Crystal record: Tm3NiSi3 (C2/m)

The starting structure is Materials Project mp-1207982.

VASP relaxed the atoms and the lattice in PBE, with PBE PAW potentials (Si, Ni_pv, Tm_3), a 520 eV cutoff, Gaussian smearing of 0.1 eV and 7×7×2 k-points along the computed cell's own vectors. The spins are collinear and spin–orbit coupling is left out, so no moment has an orbital part. An atom's moment is the part within a sphere round it, so the atoms' moments needn't add up to the cell's.

Computing times, on virtual CPUs of a shared Intel Xeon server
Method | k-points | Work | Runs | Total CPU time
PBE (VASP) | 7×7×2 | 1 cell of 14 atoms, relaxed | 5 | 5.2 h
A total includes any relaxation, mostly from another method's geometry, and further runs for band edges, spin states, other properties or references, whose cells and meshes can differ.

The 4f electrons of Tm are frozen in the core, as in Tm³⁺, so no computed moment includes theirs. By Hund's rules the free ion has 7 μB, from spin and orbit together, and a crystal's field can lower that. The PBE formation energy is against the pure elements, each relaxed by the same method, and has no fitted corrections. In a test on known compounds, such values lay typically 0.05 eV per atom from measured enthalpies, and over 0.18 in one case of ten. It doesn't show whether the crystal is stable against other compounds.

The crystal is monoclinic, C2/m (No. 12), with a = 10.215 Å, b = 4.144 Å, c = 13.356 Å, β = 110.5°. These and the sites are of the conventional cell, and the computed one has 14 atoms.

Element | Site | Position | Spin moment in PBE, without the 4f electrons of Tm (μB)
Si | 4i | 0.0455, 0, 0.2364 | 0.00
Si | 4i | 0.1150, 0, 0.0759 | 0.00
Si | 4i | 0.1357, 0, 0.5429 | 0.00
Ni | 4i | 0.2469, 0, 0.4030 | 0.00
Tm | 4i | 0.5290, 0, 0.3798 | 0.00
Tm | 4i | 0.3984, 0, 0.0788 | 0.00
Tm | 4i | 0.7469, 0, 0.2274 | 0.00

Property | Method and value
Net spin moment of the 14-atom cell, without the 4f electrons of Tm | PBE gives 0.00 μB
Formation energy | PBE gives −0.831 eV/atom
Volume | PBE gives 18.92 Å³ per atom

In PBE the state given has no atom with a moment of 0.1 μB or more, and no gap or one of under 0.1 eV. Its spins started with sizes of 1.5 μB on Ni. The crystal was first relaxed from a start with parallel spins, and two other patterns of signs were then tried at that geometry. Both ended with much the same moments as the first. An order that wasn't tried may lie lower. The relaxation kept the symmetry of the atoms and their starting spins. Any distortions of under 0.02 Å were then averaged out.